Relaxed structures: Ca3SiO

A uniaxial stress strained Ca3SiO along [100]. Positive strain is tensile. The atoms and the rest of the lattice relaxed, so that the only stress is the imposed one.

Ca3SiO (Pnma), relaxed in vdW-DF2 (VASP):
{"group": "Pnma", "cell": {"a": 6.754, "b": 9.558, "c": 6.758}, "sites": [["Ca", "4c", 0.0069, 0.25, 0.9496], ["Ca", "8d", 0.2197, 0.026, 0.2803], ["O", "4a", 0, 0, 0], ["Si", "4c", 0.0187, 0.75, 0.5028]]}

Ca3SiO (Pnma), -0.75% uniaxial strain along [100], relaxed in HSE06 (VASP):
{"group": "Pnma", "cell": {"a": 6.605, "b": 9.429, "c": 6.683}, "sites": [["Ca", "4c", 0.0012, 0.25, 0.9632], ["Ca", "8d", 0.2385, 0.0187, 0.2615], ["O", "4a", 0, 0, 0], ["Si", "4c", 0.0046, 0.75, 0.5005]]}

Ca3SiO (Pnma), -0.75% uniaxial strain along [100], relaxed in PBEsol (VASP):
{"group": "Pnma", "cell": {"a": 6.542, "b": 9.343, "c": 6.622}, "sites": [["Ca", "4c", 0.0009, 0.25, 0.9637], ["Ca", "8d", 0.24, 0.0184, 0.26], ["O", "4a", 0, 0, 0], ["Si", "4c", 0.0039, 0.75, 0.5004]]}

Ca3SiO (Pnma), -0.75% uniaxial strain along [100], relaxed in r2SCAN (VASP):
{"group": "Pnma", "cell": {"a": 6.601, "b": 9.425, "c": 6.685}, "sites": [["Ca", "4c", 0.0013, 0.25, 0.9618], ["Ca", "8d", 0.2385, 0.0194, 0.2615], ["O", "4a", 0, 0, 0], ["Si", "4c", 0.0047, 0.75, 0.5005]]}

Ca3SiO (Pnma), -0.75% uniaxial strain along [100], relaxed in vdW-DF2 (VASP):
{"group": "Pnma", "cell": {"a": 6.704, "b": 9.568, "c": 6.77}, "sites": [["Ca", "4c", 0.006, 0.25, 0.9495], ["Ca", "8d", 0.2206, 0.026, 0.2795], ["O", "4a", 0, 0, 0], ["Si", "4c", 0.0171, 0.75, 0.5021]]}

Ca3SiO (Pnma), -1.5% uniaxial strain along [100], relaxed in HSE06 (VASP):
{"group": "Pnma", "cell": {"a": 6.555, "b": 9.44, "c": 6.694}, "sites": [["Ca", "4c", 0.001, 0.25, 0.9627], ["Ca", "8d", 0.2387, 0.0189, 0.2613], ["O", "4a", 0, 0, 0], ["Si", "4c", 0.0042, 0.75, 0.5001]]}

Ca3SiO (Pnma), -1.5% uniaxial strain along [100], relaxed in PBEsol (VASP):
{"group": "Pnma", "cell": {"a": 6.493, "b": 9.354, "c": 6.632}, "sites": [["Ca", "4c", 0.0008, 0.25, 0.9637], ["Ca", "8d", 0.2401, 0.0184, 0.2599], ["O", "4a", 0, 0, 0], ["Si", "4c", 0.0036, 0.75, 0.4999]]}

Ca3SiO (Pnma), -1.5% uniaxial strain along [100], relaxed in r2SCAN (VASP):
{"group": "Pnma", "cell": {"a": 6.552, "b": 9.435, "c": 6.696}, "sites": [["Ca", "4c", 0.0011, 0.25, 0.9614], ["Ca", "8d", 0.2386, 0.0196, 0.2613], ["O", "4a", 0, 0, 0], ["Si", "4c", 0.0044, 0.75, 0.5001]]}

Ca3SiO (Pnma), -1.5% uniaxial strain along [100], relaxed in vdW-DF2 (VASP):
{"group": "Pnma", "cell": {"a": 6.653, "b": 9.578, "c": 6.782}, "sites": [["Ca", "4c", 0.0051, 0.25, 0.9496], ["Ca", "8d", 0.2211, 0.0258, 0.2789], ["O", "4a", 0, 0, 0], ["Si", "4c", 0.0154, 0.75, 0.5014]]}

Ca3SiO (Pnma), -2.25% uniaxial strain along [100], relaxed in HSE06 (VASP):
{"group": "Pnma", "cell": {"a": 6.505, "b": 9.452, "c": 6.704}, "sites": [["Ca", "4c", 0.0008, 0.25, 0.9624], ["Ca", "8d", 0.2382, 0.019, 0.2618], ["O", "4a", 0, 0, 0], ["Si", "4c", 0.0041, 0.75, 0.4997]]}

Ca3SiO (Pnma), -2.25% uniaxial strain along [100], relaxed in PBEsol (VASP):
{"group": "Pnma", "cell": {"a": 6.444, "b": 9.364, "c": 6.643}, "sites": [["Ca", "4c", 0.0006, 0.25, 0.9633], ["Ca", "8d", 0.24, 0.0185, 0.2599], ["O", "4a", 0, 0, 0], ["Si", "4c", 0.0034, 0.75, 0.4995]]}

Ca3SiO (Pnma), -2.25% uniaxial strain along [100], relaxed in r2SCAN (VASP):
{"group": "Pnma", "cell": {"a": 6.502, "b": 9.445, "c": 6.707}, "sites": [["Ca", "4c", 0.0009, 0.25, 0.9608], ["Ca", "8d", 0.2385, 0.0199, 0.2614], ["O", "4a", 0, 0, 0], ["Si", "4c", 0.0042, 0.75, 0.4997]]}

Ca3SiO (Pnma), -2.25% uniaxial strain along [100], relaxed in vdW-DF2 (VASP):
{"group": "Pnma", "cell": {"a": 6.602, "b": 9.589, "c": 6.794}, "sites": [["Ca", "4c", 0.0043, 0.25, 0.9494], ["Ca", "8d", 0.2213, 0.0258, 0.2786], ["O", "4a", 0, 0, 0], ["Si", "4c", 0.014, 0.75, 0.5007]]}

Ca3SiO (Pnma), -2.25% uniaxial strain along [100], other dimensions held, relaxed in HSE06 (VASP):
{"group": "Pnma", "cell": {"a": 6.505, "b": 9.421, "c": 6.674}, "sites": [["Ca", "4c", 0.0008, 0.25, 0.9633], ["Ca", "8d", 0.2393, 0.0186, 0.2607], ["O", "4a", 0, 0, 0], ["Si", "4c", 0.0038, 0.75, 0.5]]}

Ca3SiO (Pnma), -2.25% uniaxial strain along [100], other dimensions held, relaxed in PBEsol (VASP):
{"group": "Pnma", "cell": {"a": 6.444, "b": 9.329, "c": 6.613}, "sites": [["Ca", "4c", 0.0005, 0.25, 0.965], ["Ca", "8d", 0.2408, 0.0177, 0.2591], ["O", "4a", 0, 0, 0], ["Si", "4c", 0.003, 0.75, 0.4996]]}

Ca3SiO (Pnma), -2.25% uniaxial strain along [100], other dimensions held, relaxed in r2SCAN (VASP):
{"group": "Pnma", "cell": {"a": 6.502, "b": 9.415, "c": 6.674}, "sites": [["Ca", "4c", 0.0009, 0.25, 0.9618], ["Ca", "8d", 0.2391, 0.0194, 0.2608], ["O", "4a", 0, 0, 0], ["Si", "4c", 0.004, 0.75, 0.5]]}

Ca3SiO (Pnma), -2.25% uniaxial strain along [100], other dimensions held, relaxed in vdW-DF2 (VASP):
{"group": "Pnma", "cell": {"a": 6.602, "b": 9.558, "c": 6.757}, "sites": [["Ca", "4c", 0.0044, 0.25, 0.9505], ["Ca", "8d", 0.2214, 0.0253, 0.2785], ["O", "4a", 0, 0, 0], ["Si", "4c", 0.0144, 0.75, 0.5011]]}
